Crystal record: Sr2GdAu8Sn3 (Pnnm)

The starting structure is that of Sr3Au8Sn3 (Pnnm), with the Sr on one of its sites replaced by Gd.

VASP relaxed the atoms and the lattice in PBE+U, with PBE PAW potentials (Sr_sv, Sn_d, Gd, Au), a 520 eV cutoff, Gaussian smearing of 0.1 eV, U = 6 eV on Gd f and 3×2×6 k-points along the computed cell's own vectors. The spins are collinear and spin–orbit coupling is left out, so no moment has an orbital part. An atom's moment is the part within a sphere round it, so the atoms' moments needn't add up to the cell's. In a test, a search of spin orders like the one below ended with antiparallel spins for three in four known antiferromagnets, and with parallel ones for seven in eight ferromagnets.

Computing times, on virtual CPUs of a shared Intel Xeon server
Method | k-points | Work | Runs | Total CPU time
PBE+U (VASP) | 3×2×6 | 1 cell of 28 atoms, relaxed | 4 | 11 h
A total includes any relaxation, mostly from another method's geometry, and further runs for band edges, spin states, other properties or references, whose cells and meshes can differ.

The PBE+U formation energy is against the pure elements, each relaxed by the same method, and has no fitted corrections. In a test on known compounds, such values lay typically 0.05 eV per atom from measured enthalpies, and over 0.18 in one case of ten. It doesn't show whether the crystal is stable against other compounds.

The crystal is orthorhombic, Pnnm (No. 58), with a = 9.838 Å, b = 14.084 Å, c = 4.769 Å. These and the sites are of the conventional cell, and the computed one has 28 atoms.

Element | Site | Position | Spin moment in PBE+U (μB)
Sr | 4g | 0.0045, 0.2033, 0 | 0.00
Sn | 4g | 0.6598, 0.1698, 0 | 0.00
Sn | 2b | 0, 0, 1/2 | 0.00
Gd | 2c | 0, 1/2, 0 | 6.92
Au | 4g | 0.1749, 0.0037, 0 | 0.00
Au | 4g | 0.2680, 0.3827, 0 | 0.00
Au | 4g | 0.2691, 0.6340, 0 | 0.00
Au | 4g | 0.3906, 0.1332, 0 | 0.00

Property | Method and value
Net spin moment of the 28-atom cell | PBE+U gives 14.56 μB
Formation energy | PBE+U gives −0.536 eV/atom
Volume | PBE+U gives 23.60 Å³ per atom

In PBE+U the state given has parallel spins, and no gap or one of under 0.1 eV. Its spins started with sizes of 7 μB on Gd. The crystal was first relaxed from a start with parallel spins, and one other pattern of signs was then tried at that geometry. The first state is the one given. The other had antiparallel spins that cancel, and lay 1 meV per atom of Gd above it. So small a difference leaves the true order open. The relaxation kept the symmetry of the atoms and their starting spins. Any distortions of under 0.02 Å were then averaged out.